Relaxed structures: VBAsO

In VBAsO, every As atom was replaced by P, Sb or Bi. Each began in the structure of VBAsO, and the atoms and the lattice relaxed within its symmetry.

VBAsO (P4/nmm), spin-polarized, unstable to distortion according to a learned potential, relaxed in PBEsol (VASP):
{"group": "P4/nmm", "origin": 2, "cell": {"a": 3.512, "c": 8.586}, "sites": [["As", "2c", 0.25, 0.25, 0.1503], ["B", "2a", 0.25, 0.75, 0], ["O", "2b", 0.25, 0.75, 0.5], ["V", "2c", 0.25, 0.25, 0.6046]]}

VBPO (P4/nmm), spin-polarized, unstable to distortion according to a learned potential, relaxed in PBEsol (VASP):
{"group": "P4/nmm", "origin": 2, "cell": {"a": 3.405, "c": 8.074}, "sites": [["B", "2a", 0.25, 0.75, 0], ["O", "2b", 0.25, 0.75, 0.5], ["P", "2c", 0.25, 0.25, 0.1448], ["V", "2c", 0.25, 0.25, 0.6198]]}

VBSbO (P4/nmm), spin-polarized, unstable to distortion according to a learned potential, relaxed in PBEsol (VASP):
{"group": "P4/nmm", "origin": 2, "cell": {"a": 3.56, "c": 9.289}, "sites": [["B", "2a", 0.25, 0.75, 0], ["O", "2b", 0.25, 0.75, 0.5], ["Sb", "2c", 0.25, 0.25, 0.1689], ["V", "2c", 0.25, 0.25, 0.5947]]}

VBBiO (P4/nmm), spin-polarized, unstable to distortion according to a learned potential, relaxed in PBEsol (VASP):
{"group": "P4/nmm", "origin": 2, "cell": {"a": 3.266, "c": 11.104}, "sites": [["B", "2a", 0.25, 0.75, 0], ["Bi", "2c", 0.25, 0.25, 0.2123], ["O", "2b", 0.25, 0.75, 0.5], ["V", "2c", 0.25, 0.25, 0.5936]]}

VBSbO (P4/nmm), held on the lattice of VBAsO, spin-polarized, relaxed in r2SCAN (VASP):
{"group": "P4/nmm", "origin": 2, "cell": {"a": 3.566, "c": 8.706}, "sites": [["B", "2a", 0.25, 0.75, 0], ["O", "2b", 0.25, 0.75, 0.5], ["Sb", "2c", 0.25, 0.25, 0.1734], ["V", "2c", 0.25, 0.25, 0.6019]]}

VBSbO (P4/nmm), held on the lattice of VBAsO, spin-polarized, relaxed in PBEsol (VASP):
{"group": "P4/nmm", "origin": 2, "cell": {"a": 3.512, "c": 8.587}, "sites": [["B", "2a", 0.25, 0.75, 0], ["O", "2b", 0.25, 0.75, 0.5], ["Sb", "2c", 0.25, 0.25, 0.1811], ["V", "2c", 0.25, 0.25, 0.6043]]}
